Relaxed structures: MgNi2Sn

In MgNi2Sn, every Ni atom was replaced by Li, Rh or Ir. Each began in the structure of MgNi2Sn, and the atoms and the lattice relaxed within its symmetry.

MgRh2Sn (Fm-3m), relaxed in PBE (VASP):
{"group": "Fm-3m", "cell": {"a": 6.343}, "sites": [["Mg", "4b", 0, 0, 0.5], ["Rh", "8c", 0.25, 0.25, 0.25], ["Sn", "4a", 0, 0, 0]]}

MgIr2Sn (Fm-3m), relaxed in PBE (VASP):
{"group": "Fm-3m", "cell": {"a": 6.365}, "sites": [["Ir", "8c", 0.25, 0.25, 0.25], ["Mg", "4b", 0, 0, 0.5], ["Sn", "4a", 0, 0, 0]]}

MgIr2Sn (Fm-3m), held on the lattice of MgNi2Sn, relaxed in PBE (VASP):
{"group": "Fm-3m", "cell": {"a": 6.18}, "sites": [["Ir", "8c", 0.25, 0.25, 0.25], ["Mg", "4b", 0, 0, 0.5], ["Sn", "4a", 0, 0, 0]]}
